Orthorhombic NbW2HfSe8 from first principles

This crystal was modelled from NbW2MoSe8 (Pmm2; itself made from WSe2 by substitution) by replacing Mo by Hf.

Structure relaxed by r2SCAN+rVV10 in the program VASP. Also run on that structure: LDA (Quantum ESPRESSO). Relaxed separately: rev-vdW-DF2 (VASP).

Computing times, on virtual CPUs of a shared Intel Xeon server
Method | k-points | One run
r2SCAN+rVV10 (VASP) | 10×3×6 | not given
rev-vdW-DF2 (VASP) | 10×3×6 | not given
LDA (Quantum ESPRESSO) | 10×3×6 | 7.1 min on 8 CPUs
MS2 (VASP) | 10×3×6 | not given
One run is the wall time to compute the 12-atom cell from scratch, at fixed geometry with those k-points, plus any analysis of its bands, orbitals and charges, which differs between methods.

The density of states is a broadened average over interpolated bands, and can be 20% or more from the value at the Fermi level itself.

The crystal is orthorhombic (Pmm2). Its primitive cell in POSCAR format:
NbW2HfSe8
1.0
3.416 0 0
0 13.0052 0
0 0 5.9657
Se Nb Hf W
8 1 1 2
Direct
0.5 0.876 0.1689
0 0.3754 0.325
0.5 0.124 0.1689
0 0.6246 0.325
0 0.8708 0.6599
0.5 0.3661 0.8428
0 0.1292 0.6599
0.5 0.6339 0.8428
0.5 0 0.8216
0 0.5 0.6868
0 0 0.3406
0.5 0.5 0.158

Property | Method and value
Formation energy (eV/atom) | r2SCAN+rVV10 gives −0.827, rev-vdW-DF2 gives −0.733
Volume per atom (Å³) | r2SCAN+rVV10 gives 22.09, rev-vdW-DF2 gives 21.83
Density of states within 0.4 eV of E_F (states/eV per atom) | r2SCAN+rVV10 gives 0.45, rev-vdW-DF2 gives 0.54, LDA gives 0.53

It has no band gap in r2SCAN+rVV10, and the states at the Fermi level are mainly W d and Se p. The tight-binding model GFN1-xTB disagrees on the volume per atom, giving 19.94 Å³.